Relaxed structures: Ta2Ru

One point defect at a time was put into Ta2Ru: Ru vacancy; Ta-on-Ru antisite; Ta vacancy (next to 6 Ru and 8 Ta). The perfect cell has 36 atoms. Its lattice was held, and the atoms relaxed.

Ta2Ru (Cmcm), relaxed in r2SCAN:
{"group": "Cmcm", "cell": {"a": 3.171, "b": 13.621, "c": 4.559}, "sites": [["Ru", "4c", 0, 0.4199, 0.25], ["Ta", "4c", 0, 0.0813, 0.25], ["Ta", "4c", 0, 0.2473, 0.75]]}

Ta2Ru (Cmcm), relaxed in PBEsol:
{"group": "Cmcm", "cell": {"a": 3.159, "b": 13.516, "c": 4.535}, "sites": [["Ru", "4c", 0, 0.4195, 0.25], ["Ta", "4c", 0, 0.081, 0.25], ["Ta", "4c", 0, 0.2473, 0.75]]}

A neutral Ru vacancy in Ta2Ru (Cmcm), 36-atom cell, relaxed in r2SCAN:
{"group": "Imm2", "cell": {"a": 9.117, "b": 9.513, "c": 13.621}, "sites": [["Ru", "2a", 0, 0, 0.9557], ["Ru", "4c", 0.2483, 0, 0.7935], ["Ru", "4d", 0, 0.1645, 0.4554], ["Ru", "4d", 0, 0.3323, 0.955], ["Ru", "8e", 0.2495, 0.1664, 0.2946], ["Ta", "2a", 0, 0, 0.2942], ["Ta", "2a", 0, 0, 0.6217], ["Ta", "2b", 0, 0.5, 0.1226], ["Ta", "2b", 0, 0.5, 0.7924], ["Ta", "4c", 0.2468, 0, 0.1302], ["Ta", "4c", 0.2485, 0.5, 0.956], ["Ta", "4d", 0, 0.1677, 0.7933], ["Ta", "4d", 0, 0.1684, 0.1222], ["Ta", "4d", 0, 0.3359, 0.6167], ["Ta", "4d", 0, 0.3406, 0.2985], ["Ta", "8e", 0.2448, 0.3377, 0.4568], ["Ta", "8e", 0.2498, 0.1671, 0.6276]]}

A neutral Ru vacancy in Ta2Ru (Cmcm), 36-atom cell, relaxed in PBEsol:
{"group": "Imm2", "cell": {"a": 9.07, "b": 9.477, "c": 13.516}, "sites": [["Ru", "2a", 0, 0, 0.956], ["Ru", "4c", 0.2478, 0, 0.7931], ["Ru", "4d", 0, 0.164, 0.4557], ["Ru", "4d", 0, 0.3313, 0.9552], ["Ru", "8e", 0.2489, 0.1666, 0.2946], ["Ta", "2a", 0, 0, 0.2945], ["Ta", "2a", 0, 0, 0.6217], ["Ta", "2b", 0, 0.5, 0.1225], ["Ta", "2b", 0, 0.5, 0.7928], ["Ta", "4c", 0.247, 0, 0.13], ["Ta", "4c", 0.2484, 0.5, 0.9558], ["Ta", "4d", 0, 0.1679, 0.7932], ["Ta", "4d", 0, 0.1682, 0.1227], ["Ta", "4d", 0, 0.3359, 0.617], ["Ta", "4d", 0, 0.3409, 0.2988], ["Ta", "8e", 0.2451, 0.3375, 0.4565], ["Ta", "8e", 0.2499, 0.1671, 0.6274]]}

A neutral Ta-on-Ru antisite in Ta2Ru (Cmcm), 36-atom cell, relaxed in r2SCAN:
{"group": "Imm2", "cell": {"a": 9.117, "b": 9.513, "c": 13.621}, "sites": [["Ru", "2a", 0, 0, 0.9558], ["Ru", "4c", 0.2473, 0, 0.7925], ["Ru", "4d", 0, 0.1641, 0.4557], ["Ru", "4d", 0, 0.3333, 0.9556], ["Ru", "8e", 0.2499, 0.1662, 0.2944], ["Ta", "2a", 0, 0, 0.2944], ["Ta", "2a", 0, 0, 0.6199], ["Ta", "2b", 0, 0.5, 0.1207], ["Ta", "2b", 0, 0.5, 0.458], ["Ta", "2b", 0, 0.5, 0.7946], ["Ta", "4c", 0.2495, 0, 0.1291], ["Ta", "4c", 0.2496, 0.5, 0.9558], ["Ta", "4d", 0, 0.1668, 0.7926], ["Ta", "4d", 0, 0.1674, 0.1226], ["Ta", "4d", 0, 0.3321, 0.6238], ["Ta", "4d", 0, 0.3329, 0.2939], ["Ta", "8e", 0.2481, 0.1672, 0.9558], ["Ta", "8e", 0.2496, 0.3341, 0.1282]]}

A neutral Ta-on-Ru antisite in Ta2Ru (Cmcm), 36-atom cell, relaxed in PBEsol:
{"group": "Imm2", "cell": {"a": 9.07, "b": 9.477, "c": 13.516}, "sites": [["Ru", "2a", 0, 0, 0.9562], ["Ru", "4c", 0.2474, 0, 0.7924], ["Ru", "4d", 0, 0.1642, 0.4559], ["Ru", "4d", 0, 0.3328, 0.9559], ["Ru", "8e", 0.2497, 0.1665, 0.2941], ["Ta", "2a", 0, 0, 0.2946], ["Ta", "2a", 0, 0, 0.6203], ["Ta", "2b", 0, 0.5, 0.1209], ["Ta", "2b", 0, 0.5, 0.458], ["Ta", "2b", 0, 0.5, 0.795], ["Ta", "4c", 0.2494, 0.5, 0.9555], ["Ta", "4c", 0.2495, 0, 0.129], ["Ta", "4d", 0, 0.1667, 0.793], ["Ta", "4d", 0, 0.1673, 0.1228], ["Ta", "4d", 0, 0.3321, 0.624], ["Ta", "4d", 0, 0.3328, 0.2939], ["Ta", "8e", 0.248, 0.1673, 0.9556], ["Ta", "8e", 0.2497, 0.334, 0.1279]]}

A neutral Ta vacancy (next to 6 Ru and 8 Ta) in Ta2Ru (Cmcm), 36-atom cell, relaxed in r2SCAN:
{"group": "Imm2", "cell": {"a": 9.117, "b": 9.513, "c": 13.621}, "sites": [["Ru", "2a", 0, 0, 0.9554], ["Ru", "2b", 0, 0.5, 0.4572], ["Ru", "4c", 0.2474, 0, 0.7942], ["Ru", "4d", 0, 0.1654, 0.4571], ["Ru", "4d", 0, 0.3323, 0.9563], ["Ru", "8e", 0.2476, 0.1696, 0.2935], ["Ta", "2a", 0, 0, 0.2948], ["Ta", "2a", 0, 0, 0.6217], ["Ta", "2b", 0, 0.5, 0.1206], ["Ta", "4c", 0.2407, 0.5, 0.9511], ["Ta", "4c", 0.2498, 0, 0.1309], ["Ta", "4d", 0, 0.1672, 0.1201], ["Ta", "4d", 0, 0.1721, 0.7955], ["Ta", "4d", 0, 0.3324, 0.294], ["Ta", "4d", 0, 0.3371, 0.6244], ["Ta", "8e", 0.248, 0.1664, 0.6278], ["Ta", "8e", 0.2487, 0.3325, 0.456]]}

A neutral Ta vacancy (next to 6 Ru and 8 Ta) in Ta2Ru (Cmcm), 36-atom cell, relaxed in PBEsol:
{"group": "Imm2", "cell": {"a": 9.07, "b": 9.477, "c": 13.516}, "sites": [["Ru", "2a", 0, 0, 0.9553], ["Ru", "2b", 0, 0.5, 0.4575], ["Ru", "4c", 0.247, 0, 0.794], ["Ru", "4d", 0, 0.1649, 0.4576], ["Ru", "4d", 0, 0.3332, 0.9562], ["Ru", "8e", 0.2484, 0.1686, 0.2931], ["Ta", "2a", 0, 0, 0.2949], ["Ta", "2a", 0, 0, 0.6222], ["Ta", "2b", 0, 0.5, 0.1211], ["Ta", "4c", 0.2412, 0.5, 0.9513], ["Ta", "4c", 0.2498, 0, 0.1302], ["Ta", "4d", 0, 0.1672, 0.1204], ["Ta", "4d", 0, 0.172, 0.7957], ["Ta", "4d", 0, 0.3324, 0.2944], ["Ta", "4d", 0, 0.3371, 0.6245], ["Ta", "8e", 0.2482, 0.1664, 0.6278], ["Ta", "8e", 0.2488, 0.3324, 0.4558]]}
